Orthorhombic Sc4S3 from first principles

The starting structure is a calculated one from the Alexandria database (agm005533877).

The geometry is from r2SCAN (VASP, 450 eV cutoff) under symmetry constraints. Values from PBEsol (GPAW) and the machine-learned potential PET-OMat-S follow a separate relaxation.

Computing times, on virtual CPUs of a shared AMD EPYC server
Method | k-points | One run
r2SCAN (VASP) | 7×7×11 | not given
r2SCAN (GPAW) | 7×7×11 | 24 min on 8 CPUs
PBEsol (GPAW) | 7×7×11 | 12 min on 2 CPUs
rMS-RPBEl (VASP) | 7×7×11 | not given
PET-OMat-S | n/a | under 1 s on 1 CPU
One run is the wall time to compute the 7-atom cell from scratch, at fixed geometry with those k-points, plus any analysis of its bands, orbitals and charges, which differs between methods.

The formation energy's elemental references include the S8 molecule. The density of states is a broadened average over interpolated bands, and can be 20% or more from the value at the Fermi level itself.

Method | Formation energy (eV/atom) | Volume per atom (Å³) | Bulk modulus (GPa) | Density of states at E_F (states/eV per atom)
r2SCAN | −1.820 | 19.24 | n/a | 0.49
PBEsol | −1.758 | 18.51 | n/a | 0.46
PET-OMat-S | −1.617 | 19.26 | 84 | n/a

It has no band gap in r2SCAN, and the states at the Fermi level are mainly Sc d.

At 0 K, PET-OMat-S finds no imaginary vibration in a supercell of 56 atoms.

The crystal is orthorhombic, Cmmm (No. 65), with a = 7.240 Å, b = 10.215 Å, c = 3.642 Å. Its sites are S 2c (0, 1/2, 1/2), 4e (1/4, 1/4, 0); Sc 4g (0.249, 0, 0), 4j (0, 0.2502, 1/2).